Relaxed structures: TaNb3Mo

Films of TaNb3Mo were cut with (010) or (100) faces. Each has the bulk's composition, and bare surfaces. Indices refer to the conventional cell of the ordered crystal (P-1). On the tetragonal axes of the simpler crystal in which Nb and Ta aren't told apart, (010) is of the type {110} and (100) is of the type {110}. The in-plane lattice was held at the bulk's, and all atoms relaxed.

The (010) surface of TaNb3Mo (P-1), 10.3 Å film, relaxed in r2SCAN:
20
Lattice="5.434 0.0135 0 -1.912 6.1965 0 0 0 22.1543" pbc="T T F"
Nb 0.704 0.232 6.643
Nb -0.211 3.35 6.664
Nb 2.368 2.445 7.401
Ta 1.407 5.57 7.435
Mo 4.873 1.542 8.483
Mo 3.917 4.649 8.487
Nb 1.882 0.606 9.501
Ta 0.917 3.689 9.48
Nb 3.439 2.793 10.509
Nb 2.469 5.882 10.502
Nb 0.48 1.851 11.645
Nb -0.463 4.958 11.652
Ta 3.002 0.955 12.675
Nb 2.037 4.038 12.653
Mo -0.954 3.102 13.671
Mo -1.91 6.191 13.667
Ta 0.6 5.271 14.719
Nb 1.55 2.199 14.753
Nb 4.13 1.294 15.49
Nb 3.215 4.413 15.511

The (010) surface of TaNb3Mo (P-1), 10.3 Å film, relaxed in PBEsol:
20
Lattice="5.3812 0.0021 0 -1.9063 6.153 0 0 0 22.1543" pbc="T T F"
Nb 0.7 0.229 6.675
Nb -0.212 3.325 6.693
Nb 2.34 2.421 7.433
Ta 1.384 5.524 7.46
Mo 4.826 1.521 8.51
Mo 3.874 4.605 8.514
Nb 1.869 0.598 9.512
Ta 0.91 3.661 9.494
Nb 3.4 2.763 10.522
Nb 2.436 5.832 10.517
Nb 0.471 1.837 11.633
Nb -0.471 4.921 11.637
Nb 2.003 4.002 12.642
Ta 2.961 0.939 12.66
Mo 4.426 3.081 13.644
Mo 3.472 6.15 13.64
Nb 1.531 2.18 14.721
Ta 0.581 5.23 14.694
Nb 4.083 1.276 15.461
Nb 3.172 4.372 15.479

The (100) surface of TaNb3Mo (P-1), 10.3 Å film, relaxed in r2SCAN:
20
Lattice="6.4847 0.0057 0 -1.6194 5.1937 0 0 0 22.1831" pbc="T T F"
Ta 1.615 4.384 6.691
Nb 4.849 4.414 6.657
Nb -0.012 2.17 7.427
Nb 3.232 2.162 7.413
Mo 1.606 0.033 8.509
Mo 4.856 0.034 8.517
Nb 1.614 3.163 9.49
Nb 4.854 3.175 9.494
Ta -0.005 1.023 10.523
Nb 3.229 1.046 10.541
Nb -0.002 4.069 11.642
Ta 3.232 4.093 11.66
Nb 4.858 1.946 12.689
Nb 1.613 1.952 12.693
Mo 1.621 5.082 13.674
Mo 4.856 5.088 13.666
Nb 3.239 2.945 14.756
Nb -0.005 2.953 14.77
Ta 1.612 0.731 15.492
Nb 4.863 0.707 15.526

The (100) surface of TaNb3Mo (P-1), 10.3 Å film, relaxed in PBEsol:
20
Lattice="6.4416 0.0059 0 -1.6084 5.1494 0 0 0 22.1831" pbc="T T F"
Ta 1.604 4.332 6.719
Nb 4.816 4.365 6.694
Nb -0.013 2.146 7.464
Nb 3.212 2.139 7.451
Mo 1.596 0.026 8.537
Mo 4.823 0.027 8.543
Nb 1.603 3.128 9.507
Nb 4.822 3.138 9.509
Ta -0.004 1.014 10.538
Nb 3.208 1.034 10.551
Nb -0.002 4.038 11.632
Ta 3.21 4.058 11.645
Nb 1.603 1.944 12.676
Nb 4.825 1.94 12.675
Mo 1.61 5.046 13.646
Mo 4.824 5.051 13.64
Nb -0.006 2.933 14.732
Nb 3.219 2.926 14.719
Ta 1.602 0.74 15.464
Nb 4.831 0.713 15.489
